Relaxed structures: InBr

Films of InBr with (010) faces were cut to different thicknesses. Each has the bulk's composition, and bare surfaces. The in-plane lattice was held at the bulk's, and all atoms relaxed.

InBr (Cmcm), relaxed in PBE (VASP):
{"group": "Cmcm", "cell": {"a": 4.621, "b": 12.645, "c": 4.676}, "sites": [["Br", "4c", 0, 0.1485, 0.25], ["In", "4c", 0, 0.3891, 0.25]]}

The (010) surface of InBr (Cmcm), 6.0 Å film, relaxed in PBEsol (Quantum ESPRESSO):
4
Lattice="4.4978 0 0 0 4.4705 0 0 0 16.514" pbc="T T F"
In 3.373 2.235 6.524
Br 1.124 0 7.018
Br 3.373 2.235 9.496
In 1.124 0 9.99

The (010) surface of InBr (Cmcm), 6.0 Å film, relaxed in PBE (CP2K):
4
Lattice="4.7033 0 0 0 4.6169 0 0 0 16.514" pbc="T T F"
In 3.527 2.308 6.53
Br 1.176 0 6.946
Br 3.527 2.308 9.568
In 1.176 0 9.984

The (010) surface of InBr (Cmcm), 12.1 Å film, relaxed in PBEsol (Quantum ESPRESSO):
8
Lattice="4.4978 0 0 0 4.4705 0 0 0 22.5567" pbc="T T F"
In 3.373 2.235 6.546
Br 1.124 0 7.051
Br 3.373 2.235 9.515
In 1.124 0 10.041
In 3.373 0 12.516
Br 1.124 2.235 13.042
Br 3.373 0 15.506
In 1.124 2.235 16.011

The (010) surface of InBr (Cmcm), 12.1 Å film, relaxed in PBE (CP2K):
8
Lattice="4.7033 0 0 0 4.6169 0 0 0 22.5567" pbc="T T F"
In 3.527 2.308 6.403
Br 1.176 0 6.828
Br 3.527 2.308 9.43
In 1.176 0 9.876
In 3.527 0 12.681
Br 1.176 2.308 13.127
Br 3.527 0 15.728
In 1.176 2.308 16.154

The (010) surface of InBr (Cmcm), 18.1 Å film, relaxed in PBEsol (Quantum ESPRESSO):
12
Lattice="4.4978 0 0 0 4.4705 0 0 0 28.5994" pbc="T T F"
In 3.373 2.235 6.56
Br 1.124 0 7.067
Br 3.373 2.235 9.529
In 1.124 0 10.057
In 3.373 0 12.537
Br 1.124 2.235 13.072
Br 3.373 0 15.527
In 1.124 2.235 16.063
In 3.373 2.235 18.543
Br 1.124 0 19.07
Br 3.373 2.235 21.532
In 1.124 0 22.039

The (010) surface of InBr (Cmcm), 18.1 Å film, relaxed in PBE (VASP):
12
Lattice="4.6764 0 0 0 4.6206 0 0 0 28.5994" pbc="T T F"
In 3.507 2.31 6.252
Br 1.169 0 6.684
Br 3.507 2.31 9.278
In 1.169 0 9.734
In 3.507 0 12.54
Br 1.169 2.31 13.017
Br 3.507 0 15.583
In 1.169 2.31 16.059
In 3.507 2.31 18.866
Br 1.169 0 19.321
Br 3.507 2.31 21.915
In 1.169 0 22.347
